Magnetic moments of Eu5Si2Sb2 (Cmce)

The starting structure is that of Tm5Si2Sb2 (Cmce), with Tm replaced by Eu.

VASP relaxed the atoms and the lattice in PBE+U, with PBE PAW potentials (Si, Sb, Eu), a 520 eV cutoff, Gaussian smearing of 0.1 eV, U = 6 eV on Eu f and 4×4×3 k-points along the computed cell's own vectors. The spins are collinear and spin–orbit coupling is left out, so no moment has an orbital part. An atom's moment is the part within a sphere round it, so the atoms' moments needn't add up to the cell's. In a test, a search of spin orders like the one below ended with antiparallel spins for three in four known antiferromagnets, and with parallel ones for seven in eight ferromagnets.

Computing times, on virtual CPUs of a shared server
Method | k-points | Work | Runs | Total CPU time
PBE+U (VASP) | 4×4×3 | 1 cell of 18 atoms, relaxed | 7 | 83 h
A total includes any relaxation, mostly from another method's geometry, and further runs for band edges, spin states, other properties or references, whose cells and meshes can differ.

The PBE+U formation energy is against the pure elements, each relaxed by the same method, and has no fitted corrections. In a test on known compounds, such values lay typically 0.05 eV per atom from measured enthalpies, and over 0.18 in one case of ten. It doesn't show whether the crystal is stable against other compounds.

The crystal is orthorhombic, Cmce (No. 64), with a = 16.488 Å, b = 8.432 Å, c = 8.382 Å. These and the sites are of the conventional cell, and the computed one has 18 atoms.

Element | Site | Position | Spin moment in PBE+U (μB)
Si | 8f | 0, 0.0984, 0.4012 | 0.07
Sb | 8d | 0.2032, 0, 0 | −0.05
Eu | 16g | 0.1388, 0.3234, 0.1739 | 6.76
Eu | 4a | 0, 0, 0 | 6.79

Net spin moment of the 18-atom cell: PBE+U gives 73.02 μB
Formation energy: PBE+U gives −0.709 eV/atom
Volume: PBE+U gives 32.37 Å³ per atom

In PBE+U the state given has parallel spins, and no gap or one of under 0.1 eV. Its spins started with sizes of 7 μB on Eu. The crystal was first relaxed from a start with parallel spins, and two other patterns of signs were then tried at that geometry. The first state is the one given. The nearest other had antiparallel spins that don't cancel, with a net moment of 58.97 μB for this cell, and lay 2 meV per atom of Eu above it. So small a difference leaves the true order open. The relaxation kept the symmetry of the atoms and their starting spins. Any distortions of under 0.02 Å were then averaged out.